Relaxed structures: Nb2Co2GaSb

In Nb2Co2GaSb, every Sb atom was replaced by P, As or Bi. Each began in the structure of Nb2Co2GaSb, and the atoms and the lattice relaxed within its symmetry.

Nb2Co2GaP (I-42d), relaxed in PBEsol (VASP):
{"group": "I-42d", "cell": {"a": 5.566, "c": 11.16}, "sites": [["Co", "8d", 0.23, 0.75, 0.625], ["Ga", "4a", 0, 0, 0], ["Nb", "8c", 0, 0, 0.2473], ["P", "4b", 0, 0, 0.5]]}

Nb2Co2GaP (I-42d), relaxed in r2SCAN (VASP):
{"group": "I-42d", "cell": {"a": 5.594, "c": 11.218}, "sites": [["Co", "8d", 0.2302, 0.75, 0.625], ["Ga", "4a", 0, 0, 0], ["Nb", "8c", 0, 0, 0.2473], ["P", "4b", 0, 0, 0.5]]}

Nb2Co2GaBi (I-42d), relaxed in PBEsol (VASP):
{"group": "I-42d", "cell": {"a": 5.851, "c": 11.648}, "sites": [["Bi", "4b", 0, 0, 0.5], ["Co", "8d", 0.238, 0.75, 0.125], ["Ga", "4a", 0, 0, 0], ["Nb", "8c", 0, 0, 0.2409]]}

Nb2Co2GaAs (I-42d), held on the lattice of Nb2Co2GaSb, relaxed in HSE06 (VASP):
{"group": "I-42d", "cell": {"a": 5.777, "c": 11.53}, "sites": [["As", "4b", 0, 0, 0.5], ["Co", "8d", 0.2375, 0.75, 0.625], ["Ga", "4a", 0, 0, 0], ["Nb", "8c", 0, 0, 0.2466]]}

Nb2Co2GaAs (I-42d), held on the lattice of Nb2Co2GaSb, relaxed in PBEsol (VASP):
{"group": "I-42d", "cell": {"a": 5.781, "c": 11.53}, "sites": [["As", "4b", 0, 0, 0.5], ["Co", "8d", 0.2388, 0.75, 0.625], ["Ga", "4a", 0, 0, 0], ["Nb", "8c", 0, 0, 0.2463]]}

Nb2Co2GaAs (I-42d), held on the lattice of Nb2Co2GaSb, relaxed in r2SCAN (VASP):
{"group": "I-42d", "cell": {"a": 5.814, "c": 11.595}, "sites": [["As", "4b", 0, 0, 0.5], ["Co", "8d", 0.2393, 0.75, 0.625], ["Ga", "4a", 0, 0, 0], ["Nb", "8c", 0, 0, 0.246]]}
